Relaxed structures: GaP

Films of GaP with (110) faces were cut to different thicknesses. Each has the bulk's composition, and bare surfaces. The in-plane lattice was held at the bulk's, and all atoms relaxed.

The (110) surface of GaP (F-43m), 3.9 Å film, relaxed in PBE (VASP):
4
Lattice="5.5036 0 0 0 3.8917 0 0 0 14.9458" pbc="T T F"
P 3.923 0 6.3
Ga 2.957 1.946 7.188
Ga 0.205 0 7.757
P 1.171 1.946 8.646

The (110) surface of GaP (F-43m), 7.8 Å film, relaxed in PBE (VASP):
8
Lattice="5.5036 0 0 0 3.8917 0 0 0 18.8375" pbc="T T F"
P 4.139 0 6.28
Ga 3.004 1.946 6.937
Ga 5.369 0 8.331
P 1.247 1.946 8.49
P 3.999 0 10.348
Ga 2.617 1.946 10.507
Ga 0.253 0 11.9
P 1.387 1.946 12.557

The (110) surface of GaP (F-43m), 11.7 Å film, relaxed in PBE (VASP):
12
Lattice="5.5036 0 0 0 3.8917 0 0 0 22.7292" pbc="T T F"
P 4.188 0 6.29
Ga 3.048 1.946 6.924
Ga 5.404 0 8.356
P 1.277 1.946 8.465
P 4.054 0 10.357
Ga 2.668 1.946 10.429
Ga 5.42 0 12.3
P 1.302 1.946 12.373
P 4.029 0 14.264
Ga 2.652 1.946 14.373
Ga 0.296 0 15.805
P 1.436 1.946 16.439

The (110) surface of GaP (F-43m), 15.6 Å film, relaxed in PBE (VASP):
16
Lattice="5.5036 0 0 0 3.8917 0 0 0 26.6209" pbc="T T F"
P 4.212 0 6.287
Ga 3.069 1.946 6.915
Ga 5.422 0 8.357
P 1.298 1.946 8.457
P 4.077 0 10.363
Ga 2.692 1.946 10.415
Ga 5.438 0 12.318
P 1.311 1.946 12.351
P 4.063 0 14.27
Ga 2.686 1.946 14.302
Ga 5.444 0 16.206
P 1.326 1.946 16.258
P 4.049 0 18.164
Ga 2.67 1.946 18.264
Ga 0.317 0 19.706
P 1.46 1.946 20.334
